Computed properties of Sr4O2TeSe (Amm2)

This crystal was modelled from Sr2OTe (Cmcm) by replacing 50% of the Te by Se in an ordered pattern.

How was it computed?
VASP relaxed the cell in HSE06, with PBE PAW potentials (O, Se, Sr_sv, Te_GW), a 520 eV cutoff, Gaussian smearing of 0.02 eV, 25% exact exchange screened at 0.2 1/Å, and energies, forces and stresses corrected to twice the k-points along each axis by r2SCAN's change. A copy was also relaxed with r2SCAN (VASP).

Computing times, on virtual CPUs of a shared AMD EPYC server
Method | k-points | One run
HSE06 (VASP) | 4×4×2 | 17 min on 16 CPUs
r2SCAN (VASP) | 7×7×4 | 3.4 min on 6 CPUs
r2SCAN+D4 (VASP) | 7×7×4 | 10 min on 2 CPUs
r2SCAN0 (VASP) | 4×4×2 | 6.9 min on 16 CPUs
One run is the wall time to compute the 8-atom cell from scratch, at fixed geometry with those k-points, plus any analysis of its bands, orbitals and charges, which differs between methods. Semilocal runs correct the energies, forces and stresses of HSE06 (VASP) for a coarse k-mesh, and a single run's time leaves them out.

Spin-orbit coupling is left out of the properties listed below, though the crystal holds Te. The HSE06 k-mesh is coarse, which can put its gap about 0.05 eV off.

What does the calculation predict?
Property | Method and value
Band gap (eV) | HSE06 gives 2.36, r2SCAN gives 2.06
Formation energy (eV/atom) | HSE06 gives −2.346, r2SCAN gives −2.494
Volume per atom (Å³) | HSE06 gives 27.09, r2SCAN gives 27.12
Harmonic-mean electron mass (m_e) | r2SCAN gives 0.335

In HSE06 the gap is direct; the valence edge is mainly Te p; the conduction edge is mainly Sr d and Sr s. r2SCAN0 typically makes a semiconductor's gap 0.7 eV too wide. The hybrid r2SCAN0 in the program VASP disagrees on the band gap, giving 3.30 eV. LDA in the program GPAW disagrees on the band gap, giving 1.30 eV.

What is known of its stability?
At 0 K, PBEsol in the program VASP finds a vibration that is very soft or unstable.

Where are the atoms?
The crystal is orthorhombic (Amm2). Its primitive cell in fractional coordinates:
a, b, c = 7.524, 7.524, 7.148 Å; α, β, γ = 90°, 90°, 147.62°
O 0.1118 0.8882 0.75
O 0.8894 0.1106 0.25
Sr 0.9961 0.0039 0.5074
Sr 0.9961 0.0039 0.9926
Sr 0.6959 0.3041 0.75
Sr 0.3093 0.6907 0.25
Se 0.3749 0.6251 0.75
Te 0.6267 0.3733 0.25